Relaxed structures: LiAg

In LiAg, every Ag atom was replaced by Mg or In. Each began in the structure of LiAg, and the atoms and the lattice relaxed within its symmetry.

LiIn (Pm-3m), relaxed in PBE (SIESTA):
{"group": "Pm-3m", "cell": {"a": 3.412}, "sites": [["In", "1a", 0, 0, 0], ["Li", "1b", 0.5, 0.5, 0.5]]}

LiIn (Pm-3m), held on the lattice of LiAg, relaxed in PBEsol (our DFT code):
{"group": "Pm-3m", "cell": {"a": 3.11}, "sites": [["In", "1a", 0, 0, 0], ["Li", "1b", 0.5, 0.5, 0.5]]}

LiIn (Pm-3m), held on the lattice of LiAg, relaxed in PBE+D3(BJ) (VASP):
{"group": "Pm-3m", "cell": {"a": 3.08}, "sites": [["In", "1a", 0, 0, 0], ["Li", "1b", 0.5, 0.5, 0.5]]}

LiIn (Pm-3m), held on the lattice of LiAg, relaxed in r2SCAN (our DFT code):
{"group": "Pm-3m", "cell": {"a": 3.145}, "sites": [["In", "1a", 0, 0, 0], ["Li", "1b", 0.5, 0.5, 0.5]]}

LiIn (Pm-3m), held on the lattice of LiAg, relaxed in PBE (SIESTA):
{"group": "Pm-3m", "cell": {"a": 3.17}, "sites": [["In", "1a", 0, 0, 0], ["Li", "1b", 0.5, 0.5, 0.5]]}
